Magnetic moments of LaFe4Sn2 (P42/mnm)

The starting structure is that of DyFe4Si2 (P42/mnm), with Dy replaced by La, and Si replaced by Sn.

Method
VASP relaxed the atoms and the lattice in PBE, with PBE PAW potentials (Fe_pv, Sn_d, La), a 520 eV cutoff, Gaussian smearing of 0.1 eV and 3×3×7 k-points along the computed cell's own vectors. The spins are collinear and spin–orbit coupling is left out, so no moment has an orbital part. An atom's moment is the part within a sphere round it, so the atoms' moments needn't add up to the cell's. In a test, such moments on V to Ni lay typically 0.2 to 0.4 μB from measured ordered moments. In a test, a search of spin orders like the one below ended with antiparallel spins for three in four known antiferromagnets, and with parallel ones for seven in eight ferromagnets.

Computing times, on virtual CPUs of a shared server
Method | k-points | Work | Runs | Total CPU time
PBE (VASP) | 3×3×7 | 1 cell of 14 atoms, relaxed | 9 | 14 h
A total includes any relaxation, mostly from another method's geometry, and further runs for band edges, spin states, other properties or references, whose cells and meshes can differ.

A machine-learned potential finds that the relaxed structure, once disturbed, distorts and gains about 27 meV per atom or more. The PBE formation energy is against the pure elements, each relaxed by the same method, and has no fitted corrections. In a test on known compounds, such values lay typically 0.05 eV per atom from measured enthalpies, and over 0.18 in one case of ten. It doesn't show whether the crystal is stable against other compounds.

Structure
The crystal is tetragonal, P42/mnm (No. 136), with a = 8.022 Å, c = 4.058 Å. These and the sites are of the conventional cell, and the computed one has 14 atoms.

Element | Site | Position | Spin moment in PBE (μB)
Fe | 8i | 0.1188, 0.5819, 0 | 2.34
Sn | 4f | 0.2802, 0.2802, 0 | −0.11
La | 2a | 0, 0, 0 | −0.12

Results
Property | Method and value
Net spin moment of the 14-atom cell | PBE gives 17.58 μB
Formation energy | PBE gives −0.035 eV/atom
Volume | PBE gives 18.66 Å³ per atom

In PBE the state given has parallel spins, and no gap or one of under 0.1 eV. Its spins started with sizes of 3 μB on Fe. The crystal was first relaxed from a start with parallel spins, and two other patterns of signs were then tried at that geometry. The first state is the one given. The nearest other had antiparallel spins that cancel, and lay 25 meV per atom of Fe above it. An order that wasn't tried may lie lower. The relaxation kept the symmetry of the atoms and their starting spins. Any distortions of under 0.02 Å were then averaged out.